Relaxed structures: CePdBi

Films of CePdBi with (110) faces were cut to different thicknesses. Each has the bulk's composition, and bare surfaces. The in-plane lattice was held at the bulk's, and all atoms relaxed.

The (110) surface of CePdBi (F-43m), 4.9 Å film, spin-polarized, relaxed in PBE (VASP):
6
Lattice="6.8699 0 0 0 4.8578 0 0 0 15.4289" pbc="T T F"
Bi 3.414 2.429 6.389
Ce 6.857 2.429 6.621
Pd 1.752 0 6.731
Pd 5.187 2.429 8.698
Ce 3.422 0 8.808
Bi 6.849 0 9.04

The (110) surface of CePdBi (F-43m), 12.1 Å film, spin-polarized, relaxed in PBE (VASP):
15
Lattice="6.8699 0 0 0 4.8578 0 0 0 22.7155" pbc="T T F"
Bi 3.462 2.429 6.388
Ce 0.022 2.429 6.568
Pd 1.74 0 6.691
Ce 3.406 0 8.902
Bi 6.824 0 8.944
Pd 5.163 2.429 8.887
Pd 1.695 0 11.358
Ce 0.002 2.429 11.358
Bi 3.441 2.429 11.358
Ce 3.406 0 13.814
Bi 6.824 0 13.771
Pd 5.163 2.429 13.829
Pd 1.74 0 16.024
Ce 0.022 2.429 16.148
Bi 3.462 2.429 16.328
